Relaxed structures: Zn6S5Te

In Zn6S5Te, one S atom in 20 (site 4 of 5) was replaced by Cl or Br. All runs used one cell of 48 atoms, in which the atoms and the lattice relaxed.

Cl substituting for S (site 4 of 5) in Zn6S5Te (P3m1), 1 in 20, spin-polarized, relaxed in PBEsol (VASP):
{"group": "P3m1", "cell": {"a": 7.791, "c": 19.065}, "sites": [["Cl", "1a", 0, 0, 0.3036], ["S", "1a", 0, 0, 0.9466], ["S", "1b", "1/3", "2/3", 0.6269], ["S", "1c", "2/3", "1/3", 0.4655], ["S", "1c", "2/3", "1/3", 0.786], ["S", "3d", 0.0001, 0.5, 0.9458], ["S", "3d", 0.1665, 0.333, 0.7862], ["S", "3d", 0.1665, 0.333, 0.466], ["S", "3d", 0.3333, 0.1666, 0.6262], ["S", "3d", 0.5012, 0.0024, 0.3037], ["Te", "1b", "1/3", "2/3", 0.1208], ["Te", "3d", 0.3394, 0.1697, 0.1216], ["Zn", "1a", 0, 0, 0.1738], ["Zn", "1a", 0, 0, 0.8239], ["Zn", "1b", "1/3", "2/3", 0.505], ["Zn", "1b", "1/3", "2/3", 0.9819], ["Zn", "1c", "2/3", "1/3", 0.3443], ["Zn", "1c", "2/3", "1/3", 0.664], ["Zn", "3d", 0, 0.5, 0.8233], ["Zn", "3d", 0.0037, 0.5018, 0.1829], ["Zn", "3d", 0.1665, 0.333, 0.6642], ["Zn", "3d", 0.1795, 0.359, 0.3459], ["Zn", "3d", 0.334, 0.167, 0.9826], ["Zn", "3d", 0.3343, 0.1671, 0.5042]]}

Br substituting for S (site 4 of 5) in Zn6S5Te (P3m1), 1 in 20, relaxed in PBEsol (VASP):
{"group": "P3m1", "cell": {"a": 7.811, "c": 19.054}, "sites": [["Br", "1a", 0, 0, 0.3034], ["S", "1a", 0, 0, 0.9465], ["S", "1b", "1/3", "2/3", 0.6281], ["S", "1c", "2/3", "1/3", 0.4657], ["S", "1c", "2/3", "1/3", 0.786], ["S", "3d", 0.0003, 0.5002, 0.9454], ["S", "3d", 0.1663, 0.3327, 0.7862], ["S", "3d", 0.1669, 0.3339, 0.4674], ["S", "3d", 0.3334, 0.1667, 0.6264], ["S", "3d", 0.5015, 0.003, 0.304], ["Te", "1b", "1/3", "2/3", 0.1209], ["Te", "3d", 0.3429, 0.1714, 0.1207], ["Zn", "1a", 0, 0, 0.1679], ["Zn", "1a", 0, 0, 0.8237], ["Zn", "1b", "1/3", "2/3", 0.5065], ["Zn", "1b", "1/3", "2/3", 0.9813], ["Zn", "1c", "2/3", "1/3", 0.3443], ["Zn", "1c", "2/3", "1/3", 0.6638], ["Zn", "3d", 0.0002, 0.5001, 0.8228], ["Zn", "3d", 0.0042, 0.5021, 0.183], ["Zn", "3d", 0.1661, 0.3323, 0.664], ["Zn", "3d", 0.1856, 0.3712, 0.3483], ["Zn", "3d", 0.3344, 0.1672, 0.9814], ["Zn", "3d", 0.3351, 0.1676, 0.5042]]}
